Trigonal In3Al2P4As from first principles

The starting structure is that of InP (F-43m), with 2/5 of the In replaced by Al and 1/5 of the P replaced by As in one ordered arrangement.

The geometry is from LDA (VASP, 450 eV cutoff) under symmetry constraints. Values from the machine-learned potential PET-OMat-S follow a separate relaxation.

Computing times, on virtual CPUs of a shared server
Method | k-points | One run
LDA (VASP) | 7×7×7 | 5.2 min on 1 CPU
PET-OMat-S | n/a | under 1 s on 1 CPU
One run is the wall time to compute the 10-atom cell from scratch, at fixed geometry with those k-points, plus any analysis of its bands, orbitals and charges, which differs between methods.

The formation energy's elemental references include orthorhombic P.

Property | LDA | PET-OMat-S
Band gap (eV) | 0.81 | n/a
Formation energy (eV/atom) | −0.335 | −0.349
Volume per atom (Å³) | 23.34 | 24.63
Bulk modulus (GPa) | 75 | 64
Harmonic-mean electron mass (m_e) | 0.091 | n/a
Harmonic-mean hole mass (m_e) | 0.19 | n/a

In LDA the gap is direct; the valence edge is mainly As p; the conduction edge is mainly P s and In s. Local-orbital PBEsol+D3(BJ) in the program SIESTA disagrees on the harmonic-mean electron mass, giving 0.354 m_e.

At 0 K, LDA finds no imaginary vibration at the zone centre.

{"space_group": "R3m (No. 160, hexagonal axes)", "abc_angstrom": [4.04, 4.04, 49.552], "angles": [90, 90, 120], "sites": [["Al", "3a", 0, 0, 0.9984], ["Al", "3a", 0, 0, 0.2014], ["P", "3a", 0, 0, 0.0457], ["P", "3a", 0, 0, 0.8543], ["P", "3a", 0, 0, 0.2487], ["P", "3a", 0, 0, 0.6513], ["As", "3a", 0, 0, 0.4494], ["In", "3a", 0, 0, 0.3971], ["In", "3a", 0, 0, 0.8033], ["In", "3a", 0, 0, 0.6002]]}